Computed properties of Nb5Ru (Cmmm)

The starting structure is a calculated one from the Open Quantum Materials Database.

We optimised the atoms and lattice with plane-wave r2SCAN in our DFT code, keeping the symmetry. For comparison we relaxed it with the hybrid HSE06 (our DFT code) and PBEsol (our DFT code).

Computing times, on virtual CPUs of a shared AMD EPYC server
Method | k-points | One run
r2SCAN (our DFT code) | 9×9×13 | 98 s on 1 CPU
r2SCAN (VASP) | 9×9×13 | not given
PBEsol (our DFT code) | 9×9×13 | 52 s on 1 CPU
r2SCAN+SOC (our DFT code) | 9×9×13 | 98 s on 2 CPUs
HSE06 (our DFT code) | 7×7×11 | 89 s on 8 CPUs
HISS (our DFT code) | 7×7×11 | 38 s on 8 CPUs
RPA@r2SCAN (VASP) | n/a | not given
One run is the wall time to compute the 6-atom cell from scratch, at fixed geometry with those k-points, plus any analysis of its bands, orbitals and charges, which differs between methods. The RPA's time for a cell covers about twenty starts of its program, on the primitive cell and several k-meshes, which count as one run.

HSE06 tends to make a metal's bands too wide and its moments too large, so a GGA is often nearer to measurement. The density of states is a broadened average over interpolated bands, and can be 20% or more from the value at the Fermi level itself.

Property | r2SCAN | HSE06 | PBEsol
Formation energy (eV/atom) | −0.178 | −0.224 | −0.154
Volume per atom (Å³) | 17.13 | 16.91 | 16.71
Bulk modulus (GPa) | n/a | n/a | 209
Density of states at E_F (states/eV per atom) | 0.73 | 0.63 | 0.73
Shear modulus (GPa) | n/a | n/a | 72
Debye temperature from elasticity (K) | n/a | n/a | 362

It has no band gap in r2SCAN, and the states at the Fermi level are mainly Nb d. It has none in HSE06 or HISS either. The machine-learned potential PET-OMat-S disagrees on the shear modulus, giving 47 GPa.

At 0 K, r2SCAN finds no imaginary vibration at the zone centre. The RPA's numerical error is about 5 meV per atom in a crystal with a clear gap and 15 in one without, or at times three times that, so it doesn't resolve smaller differences. In RPA@r2SCAN (VASP), at the r2SCAN geometry, this crystal's formation energy from the elements is −0.169 eV/atom.

The crystal is orthorhombic (Cmmm). Its primitive cell in JSON:
{"lattice_angstrom": [[2.3016, -6.9005, 0.0], [2.3016, 6.9005, 0.0], [0.0, 0.0, 3.2363]], "species": ["Nb", "Nb", "Nb", "Nb", "Nb", "Ru"], "fractional": [[0.0, 0.0, 0.0], [0.6622, 0.3378, 0.0], [0.3378, 0.6622, 0.0], [0.8348, 0.1652, 0.5], [0.1652, 0.8348, 0.5], [0.5, 0.5, 0.5]]}